Relaxed structures from a DFT study of Ge on Li's site in LiTaO3 (R3c)

They can include metastable forms and reference structures, such as a clean host or a free molecule. Learned potentials proposed many of the starting structures, and made any amorphous part.

A periodic cell (GeLi15O48Ta16, charge +3), relaxed in r2SCAN:
80
Lattice="5.1374 -8.8982 0 -5.1374 -8.8982 0 -5.1374 -2.9661 -9.201" pbc="T T T"
Li -7.651 -16.276 -9.17
Li -2.624 -16.286 -9.173
Li -5.124 -11.926 -9.178
Ge 0.002 -11.864 -8.967
Ta -5.138 -14.831 -8.464
Ta -7.592 -10.344 -8.497
Ta -2.656 -10.303 -8.495
Ta -5.159 -6.05 -8.498
O -4.269 -19.574 -7.653
O -1.462 -11.708 -7.651
O -4.539 -4.311 -7.652
O -4.122 -16.151 -7.521
O -6.788 -15.043 -7.522
O -1.652 -15.043 -7.522
O -4.494 -13.286 -7.528
O -6.694 -11.706 -7.52
O -4.194 -10.581 -7.492
O -7.065 -8.87 -7.493
O -1.92 -8.839 -7.529
O -4.144 -7.242 -7.494
Li -5.13 -17.792 -6.933
Li -7.709 -13.349 -6.939
Li -2.57 -13.346 -6.932
Li -5.134 -8.896 -6.747
Ta -2.592 -16.309 -6.155
Ta -5.128 -11.892 -6.155
Ta -2.551 -7.397 -6.155
Ta 0.002 -11.865 -6.06
O -3.603 -17.646 -5.225
O -3.219 -14.785 -5.191
O -6.13 -13.191 -5.187
O -0.975 -13.22 -5.203
O -3.465 -12.093 -5.22
O -5.757 -10.336 -5.236
O -0.683 -10.34 -5.205
O -3.574 -8.718 -5.231
O -6.071 -7.632 -5.228
O -0.921 -7.612 -5.187
O -3.201 -5.848 -5.228
O -3.475 -3.131 -5.201
Li -5.135 -14.828 -4.617
Li -2.631 -10.372 -4.583
Li -7.662 -10.329 -4.586
Li -5.109 -5.988 -4.584
Ta -2.573 -13.384 -3.872
Ta -5.138 -8.898 -3.887
Ta -0.027 -8.877 -3.873
Ta -2.535 -4.436 -3.871
O -4.492 -7.351 -2.952
O -1.656 -18.011 -2.95
O -1.573 -14.68 -2.871
O -4.218 -13.558 -2.901
O 0.939 -13.552 -2.897
O -1.93 -11.831 -2.899
O -4.117 -10.223 -2.949
O 0.996 -10.206 -2.895
O -1.648 -9.091 -2.871
O 0.644 -7.362 -2.902
O -1.56 -5.77 -2.898
O -1.907 -2.917 -2.878
Li -2.552 -16.343 -2.326
Li -5.115 -11.835 -2.329
Li -2.598 -7.407 -2.332
Li 0.001 -11.863 -2.236
Ta 0.06 -14.801 -1.617
Ta -2.567 -10.449 -1.62
Ta 2.514 -10.349 -1.618
Ta 0.004 -5.934 -1.631
O -0.842 -16.325 -0.585
O -0.613 -13.325 -0.61
O -3.602 -11.714 -0.629
O 1.581 -11.666 -0.605
O -0.958 -10.595 -0.605
O -3.441 -8.902 -0.585
O 1.939 -8.812 -0.635
O -1.005 -7.288 -0.633
O -3.462 -6.16 -0.628
O 1.676 -6.125 -0.628
O -0.667 -4.381 -0.634
O -0.85 -1.468 -0.583

A periodic cell (GeLi15O48Ta16, charge +1), relaxed in r2SCAN:
80
Lattice="5.1374 -8.8982 0 -5.1374 -8.8982 0 -5.1374 -2.9661 -9.201" pbc="T T T"
Li -7.675 -16.295 -9.166
Li -2.601 -16.301 -9.17
Li -5.13 -11.897 -9.166
Ta -5.14 -14.831 -8.459
Ta -7.612 -10.353 -8.486
Ta -2.647 -10.314 -8.485
Ta -5.162 -6.036 -8.487
O -4.194 -19.52 -7.595
O -1.545 -11.668 -7.594
O -4.533 -4.4 -7.602
O -4.129 -16.161 -7.511
O -6.796 -15.037 -7.514
O -1.651 -15.048 -7.496
O -4.485 -13.289 -7.517
O -6.69 -11.701 -7.495
O -4.244 -10.563 -7.497
O -7.02 -8.836 -7.504
O -1.928 -8.84 -7.502
O -4.143 -7.295 -7.497
Li -5.134 -17.813 -6.924
Li -7.723 -13.34 -6.924
Li -2.555 -13.336 -6.923
Li -5.136 -8.9 -6.792
Ta -2.57 -16.322 -6.164
Ta -5.134 -11.868 -6.161
Ta 0 -11.87 -6.167
Ta -2.571 -7.418 -6.162
O -1.011 -13.19 -5.263
O -0.639 -10.325 -5.268
O -3.483 -3.18 -5.264
O -3.564 -17.665 -5.229
O -3.224 -14.781 -5.216
O -6.131 -13.202 -5.211
O -3.472 -12.052 -5.226
O -5.77 -10.338 -5.192
O -3.571 -8.729 -5.189
O -6.072 -7.627 -5.185
O -0.915 -7.61 -5.212
O -3.236 -5.877 -5.232
Li -0.023 -14.826 -4.598
Li -2.55 -10.364 -4.601
Li 0.001 -5.934 -4.598
Li -2.557 -1.506 -4.602
Ta -2.584 -13.355 -3.903
Ta -0.001 -8.885 -3.904
Ta -2.56 -4.459 -3.903
Ta -5.14 -8.9 -3.847
O -1.549 -14.648 -2.958
O -1.636 -9.129 -2.96
O -1.948 -2.914 -2.962
O -1.64 -18.005 -2.873
O -4.22 -13.535 -2.926
O 0.915 -13.521 -2.939
O -1.889 -11.825 -2.943
O -4.137 -10.212 -2.87
O 0.977 -10.242 -2.936
O -4.498 -7.372 -2.878
O 0.661 -7.37 -2.931
O -1.581 -5.784 -2.924
Li -2.527 -16.294 -2.267
Li 0.001 -11.864 -2.257
Li -2.575 -7.461 -2.271
Li -0.038 -2.942 -2.268
Ta 0.025 -14.752 -1.617
Ta -2.509 -10.45 -1.62
Ta 2.484 -10.406 -1.618
Ta -0.001 -5.936 -1.618
O -1.11 -15.991 -0.648
O -0.647 -13.261 -0.625
O -3.572 -11.689 -0.606
O 1.535 -11.729 -0.624
O -0.887 -10.6 -0.618
O 1.943 -8.855 -0.612
O -3.014 -8.841 -0.649
O -0.953 -7.253 -0.607
O -3.505 -6.148 -0.606
O 1.616 -6.1 -0.606
O -0.666 -4.436 -0.62
O -1.014 -1.854 -0.638
Ge -5.133 -8.907 -0.096

A periodic cell (GeLi15O48Ta16, charge +2, atomic moments summing to 0.9 μB), relaxed in r2SCAN:
80
Lattice="5.1374 -8.8982 0 -5.1374 -8.8982 0 -5.1374 -2.9661 -9.201" pbc="T T T"
Li -7.657 -16.277 -9.167
Li -2.61 -16.299 -9.173
Li -5.114 -11.912 -9.176
Ge 0.007 -11.859 -9.073
Ta -5.131 -14.83 -8.465
Ta -7.587 -10.348 -8.501
Ta -2.651 -10.297 -8.5
Ta -5.158 -6.043 -8.501
O -4.233 -19.555 -7.637
O -1.477 -11.689 -7.641
O -4.53 -4.345 -7.635
O -4.12 -16.156 -7.517
O -6.786 -15.038 -7.519
O -1.644 -15.042 -7.51
O -4.483 -13.288 -7.522
O -6.686 -11.703 -7.51
O -4.209 -10.575 -7.494
O -7.039 -8.851 -7.503
O -1.914 -8.839 -7.517
O -4.133 -7.264 -7.498
Li -5.12 -17.798 -6.935
Li -7.712 -13.349 -6.947
Li -2.56 -13.338 -6.933
Li -5.13 -8.895 -6.755
Ta -2.573 -16.314 -6.161
Ta -5.124 -11.879 -6.158
Ta -2.555 -7.407 -6.158
Ta 0.011 -11.867 -6.089
O -3.579 -17.655 -5.231
O -3.213 -14.781 -5.205
O -6.122 -13.196 -5.196
O -0.985 -13.207 -5.229
O -3.46 -12.074 -5.227
O -5.756 -10.335 -5.218
O -0.659 -10.331 -5.234
O -3.568 -8.722 -5.214
O -6.064 -7.631 -5.211
O -0.91 -7.61 -5.2
O -3.21 -5.859 -5.232
O -3.467 -3.149 -5.229
Li -5.124 -14.828 -4.62
Li -7.667 -10.351 -4.585
Li -2.596 -10.369 -4.577
Li -5.118 -5.968 -4.587
Ta -2.571 -13.367 -3.884
Ta -5.131 -8.898 -3.866
Ta -0.005 -8.877 -3.886
Ta -2.54 -4.446 -3.884
O -1.643 -18.012 -2.918
O -1.56 -14.664 -2.909
O -4.217 -13.543 -2.914
O 0.932 -13.533 -2.921
O -1.904 -11.826 -2.923
O -4.115 -10.218 -2.917
O 0.993 -10.222 -2.919
O -1.633 -9.105 -2.91
O -4.49 -7.356 -2.921
O 0.665 -7.362 -2.915
O -1.566 -5.781 -2.909
O -1.917 -2.919 -2.913
Li -2.534 -16.324 -2.309
Li -5.128 -11.835 -2.306
Li -2.586 -7.434 -2.303
Li 0.003 -11.857 -2.246
Ta 0.051 -14.775 -1.617
Ta -2.534 -10.444 -1.617
Ta 2.508 -10.377 -1.617
Ta 0.005 -5.931 -1.627
O -0.965 -16.16 -0.61
O -0.626 -13.294 -0.617
O -3.58 -11.7 -0.618
O 1.564 -11.698 -0.614
O -0.917 -10.594 -0.611
O -3.224 -8.869 -0.616
O 1.948 -8.833 -0.622
O -0.97 -7.274 -0.623
O -3.475 -6.149 -0.618
O 1.653 -6.107 -0.618
O -0.662 -4.407 -0.63
O -0.926 -1.657 -0.605

A periodic cell (GeLi15O48Ta16, charge +3), relaxed in r2SCAN:
80
Lattice="5.1374 -8.8982 0 -5.1374 -8.8982 0 -5.1374 -2.9661 -9.201" pbc="T T T"
Li -5.159 -11.811 -9.167
Li -2.609 -7.457 -9.161
Li -7.643 -7.426 -9.169
Ta -5.134 -14.833 -8.466
Ta -7.775 -10.366 -8.454
Ta -2.55 -10.442 -8.454
Ta -5.095 -5.882 -8.452
Li -5.135 -8.892 -7.717
O -1.608 -15.016 -7.494
O -6.733 -11.679 -7.5
O -4.217 -10.606 -7.493
O -1.925 -8.892 -7.496
O -7.073 -8.842 -7.499
O -4.12 -7.247 -7.497
O -4.204 -19.424 -7.382
O -4.134 -16.135 -7.446
O -6.766 -15.049 -7.448
O -4.511 -13.316 -7.447
O -1.623 -11.727 -7.383
O -4.436 -4.437 -7.39
Li -2.586 -13.382 -6.882
Li -7.663 -13.34 -6.892
Li -0.023 -8.869 -6.879
Ta -2.582 -16.316 -6.205
Ta -5.132 -11.879 -6.212
Ta -0.002 -11.871 -6.235
Ta -2.559 -7.398 -6.21
O -3.202 -14.757 -5.212
O -6.165 -13.198 -5.213
O -0.911 -7.638 -5.2
O -3.523 -17.589 -5.147
O -0.996 -13.116 -5.088
O -3.558 -12.052 -5.148
O -5.876 -10.375 -5.137
O -0.579 -10.369 -5.092
O -3.498 -8.802 -5.146
O -6.045 -7.535 -5.138
O -3.201 -5.95 -5.148
O -3.555 -3.203 -5.081
Li 0.021 -14.726 -4.66
Li -2.485 -10.456 -4.678
Li 2.464 -10.411 -4.668
Li -5.134 -14.829 -4.63
Ta -5.132 -8.908 -4.173
Ta -2.617 -13.407 -3.889
Ta -0.033 -8.83 -3.886
Ta -2.494 -4.455 -3.893
Li 0 -11.859 -3.356
O 0.916 -13.614 -2.914
O -4.23 -13.545 -2.87
O -1.97 -11.777 -2.923
O 1.055 -10.2 -2.913
O 0.667 -7.353 -2.877
O -1.56 -5.788 -2.871
O -1.595 -14.65 -2.829
O -1.611 -9.081 -2.819
O -1.921 -2.955 -2.828
O -1.475 -17.971 -2.694
O -4.248 -10.094 -2.705
O -4.555 -7.54 -2.693
Li -2.563 -7.401 -2.288
Li 2.562 -7.411 -2.294
Li 0.006 -2.978 -2.284
Ta 0.021 -14.686 -1.595
Ta -2.459 -10.476 -1.594
Ta 2.434 -10.434 -1.595
Ta -0.002 -5.938 -1.571
Ge -5.141 -8.895 -1.374
O -0.886 -16.334 -0.601
O -3.532 -11.684 -0.562
O -3.432 -8.864 -0.608
O 1.925 -8.895 -0.562
O -1.043 -7.221 -0.554
O -3.529 -6.117 -0.561
O -0.59 -4.384 -0.554
O -0.821 -1.496 -0.602
O -0.7 -13.337 -0.499
O 1.617 -11.736 -0.504
O -0.927 -10.536 -0.5
O 1.634 -6.189 -0.545

A periodic cell (GeLi37O114Ta38, charge +3), relaxed in r2SCAN:
190
Lattice="7.706 10.3812 4.6005 12.8434 -1.483 -4.6005 -5.1374 11.8642 -4.6005" pbc="T T T"
Ge 7.708 10.381 -9.005
O 8.314 9.039 -7.69
O 6.241 10.527 -7.69
O 8.566 11.578 -7.691
Li 5.138 8.897 -6.913
Li 10.273 8.898 -6.916
Li 7.707 13.347 -6.913
Ta 10.304 5.934 -6.171
Ta 2.558 10.354 -6.171
Ta 10.26 14.853 -6.17
Ta 7.707 10.381 -6.09
O 9.625 7.481 -5.261
O 6.72 9.034 -5.257
O 4.236 10.172 -5.261
O 9.368 10.2 -5.258
O 7.035 11.911 -5.258
O 9.262 13.492 -5.26
O 12.206 2.971 -5.224
O 9.273 4.618 -5.232
O 6.788 5.716 -5.237
O 11.931 5.717 -5.223
O 4.498 7.467 -5.243
O 1.557 9.056 -5.222
O 11.838 9.059 -5.241
O -0.96 10.192 -5.223
O 1.934 11.908 -5.234
O 12.208 11.918 -5.238
O 4.127 13.51 -5.236
O 6.788 14.619 -5.243
O 11.916 14.619 -5.233
O 9.635 16.372 -5.224
O 11.877 17.982 -5.222
Li 10.284 2.991 -4.591
Li 2.565 7.41 -4.576
Li 7.714 7.393 -4.567
Li 12.851 7.412 -4.575
Li 0.02 11.842 -4.591
Li 5.117 11.868 -4.566
Li 10.291 11.879 -4.567
Li 7.706 16.318 -4.576
Li 12.818 16.306 -4.591
Ta 10.177 0.07 -3.937
Ta 7.724 4.447 -3.897
Ta 12.853 4.438 -3.876
Ta -0.014 8.894 -3.876
Ta 5.112 8.891 -3.881
Ta 10.293 8.878 -3.881
Ta 2.559 13.332 -3.897
Ta -2.457 13.397 -3.938
Ta 7.713 13.372 -3.88
Ta 12.836 13.362 -3.897
Ta 15.401 17.675 -3.937
Ta 10.279 17.809 -3.876
O 10.932 1.516 -2.954
O 8.631 8.687 -2.952
O 5.777 10.429 -2.953
O -1.584 12.021 -2.952
O 8.712 12.029 -2.951
O 13.772 17.608 -2.953
O 8.642 -0.195 -2.922
O 5.776 1.531 -2.934
O 3.573 3.133 -2.942
O 8.713 3.113 -2.944
O 13.862 3.109 -2.939
O 6.057 4.237 -2.929
O 11.196 4.228 -2.94
O 3.209 5.986 -2.937
O 8.35 5.974 -2.936
O 13.488 5.966 -2.925
O 0.991 7.582 -2.924
O 6.14 7.579 -2.945
O 11.284 7.565 -2.934
O -1.67 8.687 -2.941
O 3.478 8.691 -2.935
O 13.763 8.685 -2.936
O 0.633 10.436 -2.941
O 10.917 10.427 -2.946
O 16.051 10.427 -2.943
O 3.568 12.028 -2.934
O 13.853 12.025 -2.928
O 0.909 13.143 -2.945
O 6.063 13.14 -2.946
O 11.202 13.143 -2.936
O 16.337 13.135 -2.933
O -1.92 14.86 -2.923
O 3.21 14.883 -2.93
O 8.357 14.889 -2.935
O 13.497 14.888 -2.946
O 1.006 16.479 -2.932
O 6.148 16.474 -2.935
O 11.29 16.48 -2.939
O 16.398 16.479 -2.921
O 3.496 17.585 -2.942
O 8.639 17.597 -2.925
O 10.927 19.349 -2.941
Li 7.689 1.492 -2.258
Li -0.002 5.938 -2.281
Li 5.137 5.942 -2.277
Li 10.277 5.924 -2.287
Li 15.406 5.925 -2.281
Li 2.563 10.381 -2.287
Li 7.706 10.38 -2.293
Li 12.834 10.374 -2.277
Li 0.018 14.838 -2.257
Li 5.147 14.823 -2.277
Li 10.279 14.834 -2.287
Li 15.411 14.809 -2.258
Li 7.714 19.276 -2.281
Ta 0.049 3.004 -1.652
Ta 17.924 7.437 -1.652
Ta 5.147 20.701 -1.652
Ta 5.152 2.995 -1.624
Ta 10.277 2.953 -1.597
Ta 2.562 7.405 -1.582
Ta 7.707 7.417 -1.599
Ta 12.856 7.412 -1.581
Ta -0.01 11.868 -1.597
Ta 5.141 11.861 -1.599
Ta 10.273 11.862 -1.599
Ta 15.381 11.86 -1.624
Ta 2.588 16.286 -1.624
Ta 7.703 16.323 -1.581
Ta 12.854 16.32 -1.597
O 4.103 1.591 -0.678
O 1.666 2.749 -0.653
O 7.064 8.949 -0.653
O 17.338 8.967 -0.655
O 9.271 10.54 -0.651
O 6.788 11.656 -0.653
O 17.122 11.655 -0.678
O 1.898 17.898 -0.678
O 4.118 19.429 -0.653
O 1.695 0.001 -0.619
O 6.766 2.75 -0.633
O 4.492 4.483 -0.62
O 9.629 4.489 -0.637
O 1.553 6.084 -0.639
O 6.693 6.101 -0.635
O 11.842 6.091 -0.63
O 4.209 7.208 -0.621
O 9.354 7.199 -0.638
O 14.506 7.2 -0.64
O 1.925 8.946 -0.632
O 12.206 8.939 -0.621
O 19.703 10.364 -0.62
O 4.129 10.546 -0.637
O 14.424 10.545 -0.618
O 11.922 11.643 -0.636
O 1.643 11.664 -0.637
O 4.508 13.401 -0.636
O 9.64 13.399 -0.639
O 14.787 13.383 -0.634
O 1.569 15.012 -0.632
O 6.709 14.998 -0.619
O 11.851 14.992 -0.636
O 4.207 16.116 -0.619
O 9.355 16.107 -0.631
O 7.064 17.861 -0.64
O 1.724 20.778 -0.619
Li 7.692 4.449 0.004
Li 2.566 4.471 0.02
Li 5.144 8.905 -0.014
Li 10.266 8.898 -0.014
Li 15.395 8.882 0.019
Li 7.712 13.337 -0.014
Li 12.851 13.332 0.004
Li 2.579 13.359 0.004
Li 5.16 17.787 0.02
Ta 5.14 5.937 0.715
Ta 10.269 5.902 0.681
Ta 2.546 10.4 0.681
Ta 7.706 10.38 0.684
Ta 12.838 10.379 0.715
Ta 5.141 14.825 0.715
Ta 10.303 14.839 0.68
O 8.711 9.05 1.634
O 6.051 10.177 1.633
O 8.357 11.918 1.632
O 3.491 5.713 1.675
O 5.794 7.468 1.692
O 10.912 7.458 1.674
O 3.572 9.068 1.676
O 13.857 9.065 1.676
O 11.186 10.182 1.693
O 6.139 13.494 1.694
O 8.636 14.618 1.674
O 5.771 16.367 1.674
Li 7.731 7.413 2.232
Li 5.123 11.841 2.233
Li 10.264 11.887 2.229

A periodic cell (GeLi37O114Ta38, charge +1), relaxed in r2SCAN:
190
Lattice="7.706 10.3812 4.6005 12.8434 -1.483 -4.6005 -5.1374 11.8642 -4.6005" pbc="T T T"
O 8.313 8.95 -7.599
O 6.162 10.572 -7.594
O 8.645 11.626 -7.592
Li 5.141 8.904 -6.9
Li 10.267 8.897 -6.901
Li 7.71 13.34 -6.9
Ta 10.291 5.931 -6.172
Ta 2.563 10.367 -6.172
Ta 7.707 10.381 -6.155
Ta 10.268 14.842 -6.172
O 12.202 3.07 -5.24
O 9.28 4.612 -5.214
O 6.788 5.728 -5.223
O 11.929 5.746 -5.215
O 4.494 7.46 -5.219
O 9.622 7.472 -5.24
O 1.583 9.043 -5.213
O 6.707 9.056 -5.246
O 11.845 9.059 -5.217
O -0.872 10.146 -5.24
O 4.23 10.179 -5.24
O 9.356 10.176 -5.248
O 1.926 11.905 -5.216
O 7.06 11.912 -5.247
O 12.197 11.912 -5.224
O 4.137 13.504 -5.222
O 9.271 13.494 -5.238
O 6.783 14.625 -5.218
O 11.917 14.627 -5.216
O 9.612 16.356 -5.215
O 11.794 17.929 -5.238
Li 10.282 2.985 -4.568
Li 2.573 7.404 -4.561
Li 7.705 7.413 -4.562
Li 12.852 7.421 -4.561
Li 0.016 11.849 -4.568
Li 5.139 11.865 -4.562
Li 10.277 11.861 -4.562
Li 7.698 16.314 -4.562
Li 12.824 16.306 -4.568
Ta 10.199 0.063 -3.885
Ta 7.717 4.455 -3.883
Ta 12.846 4.456 -3.871
Ta 0.006 8.891 -3.87
Ta 5.128 8.9 -3.879
Ta 10.277 8.887 -3.879
Ta 2.568 13.333 -3.884
Ta -2.475 13.38 -3.884
Ta 7.713 13.354 -3.878
Ta 12.831 13.353 -3.883
Ta 15.394 17.695 -3.885
Ta 10.266 17.793 -3.87
O 8.592 -0.186 -2.914
O 5.781 1.537 -2.932
O 10.916 1.541 -2.909
O 3.565 3.122 -2.914
O 8.708 3.129 -2.919
O 13.85 3.122 -2.928
O 11.198 4.245 -2.916
O 6.059 4.256 -2.93
O 3.217 5.983 -2.929
O 8.352 5.985 -2.923
O 13.491 5.989 -2.924
O 1.01 7.568 -2.922
O 6.146 7.588 -2.926
O 11.273 7.573 -2.924
O -1.653 8.691 -2.929
O 3.491 8.697 -2.926
O 8.626 8.695 -2.927
O 13.76 8.693 -2.928
O 0.647 10.426 -2.916
O 5.786 10.429 -2.928
O 10.906 10.427 -2.928
O 16.063 10.426 -2.917
O -1.554 12.022 -2.907
O 3.575 12.021 -2.921
O 8.707 12.021 -2.925
O 13.834 12.017 -2.929
O 0.925 13.14 -2.92
O 6.067 13.13 -2.927
O 11.191 13.14 -2.922
O 16.328 13.137 -2.931
O -1.888 14.899 -2.915
O 3.226 14.872 -2.931
O 8.355 14.875 -2.926
O 13.486 14.875 -2.921
O 16.415 16.431 -2.913
O 1.009 16.471 -2.93
O 6.142 16.469 -2.927
O 11.274 16.474 -2.914
O 3.489 17.597 -2.917
O 8.618 17.588 -2.923
O 13.758 17.581 -2.909
O 10.921 19.332 -2.93
Li 7.691 1.495 -2.253
Li 5.14 5.946 -2.272
Li 10.273 5.933 -2.267
Li 15.385 5.915 -2.267
Li 0 5.961 -2.267
Li 2.572 10.38 -2.267
Li 7.706 10.38 -2.256
Li 12.828 10.374 -2.272
Li 0.019 14.835 -2.253
Li 5.15 14.819 -2.272
Li 10.273 14.826 -2.267
Li 15.408 14.809 -2.252
Li 7.733 19.263 -2.266
Ta 0.023 3.05 -1.62
Ta 5.164 2.989 -1.598
Ta 10.275 2.965 -1.574
Ta 2.57 7.416 -1.575
Ta 7.707 7.419 -1.575
Ta 12.843 7.413 -1.575
Ta 17.894 7.391 -1.621
Ta 0.001 11.863 -1.574
Ta 5.142 11.861 -1.575
Ta 10.271 11.86 -1.575
Ta 15.378 11.873 -1.598
Ta 2.578 16.277 -1.599
Ta 7.708 16.311 -1.574
Ta 12.844 16.311 -1.573
Ta 5.202 20.698 -1.62
O 2.123 0.055 -0.646
O 4.185 1.67 -0.6
O 1.63 2.747 -0.611
O 6.8 2.762 -0.631
O 4.489 4.505 -0.635
O 9.621 4.501 -0.621
O 1.573 6.099 -0.614
O 6.703 6.093 -0.628
O 11.836 6.087 -0.63
O 4.22 7.208 -0.632
O 9.355 7.213 -0.618
O 14.484 7.209 -0.616
O 7.07 8.947 -0.608
O 12.2 8.948 -0.633
O 17.357 8.937 -0.612
O 1.925 8.954 -0.632
O 4.14 10.538 -0.616
O 9.269 10.546 -0.606
O 14.406 10.532 -0.633
O 19.438 10.71 -0.647
O 1.658 11.666 -0.62
O 6.783 11.651 -0.607
O 11.924 11.655 -0.629
O 17.011 11.687 -0.601
O 4.496 13.397 -0.63
O 9.628 13.393 -0.618
O 14.759 13.406 -0.632
O 1.563 14.977 -0.63
O 6.703 14.989 -0.631
O 11.844 14.978 -0.619
O 4.227 16.108 -0.634
O 9.362 16.104 -0.631
O 1.925 17.789 -0.604
O 7.067 17.837 -0.617
O 4.134 19.461 -0.61
O 1.558 20.384 -0.645
Li 2.567 4.458 0.035
Li 7.7 4.451 0.03
Li 5.14 8.891 0.015
Li 10.281 8.901 0.015
Li 15.406 8.889 0.035
Li 7.701 13.348 0.015
Li 12.846 13.338 0.03
Li 2.576 13.351 0.03
Li 5.149 17.792 0.035
Ta 5.13 5.922 0.712
Ta 10.265 5.907 0.708
Ta 2.553 10.401 0.708
Ta 7.706 10.38 0.738
Ta 12.855 10.379 0.712
Ta 5.132 14.84 0.712
Ta 10.3 14.832 0.709
O 3.485 5.727 1.68
O 10.951 7.447 1.662
O 5.762 7.466 1.651
O 3.542 9.039 1.664
O 8.713 9.067 1.715
O 13.848 9.054 1.681
O 6.065 10.167 1.714
O 11.203 10.155 1.651
O 8.341 11.911 1.713
O 6.154 13.524 1.652
O 8.625 14.659 1.663
O 5.785 16.365 1.679
Li 7.675 7.422 2.328
Li 10.281 11.831 2.329
Li 5.162 11.886 2.331
Ge 7.707 10.373 4.531
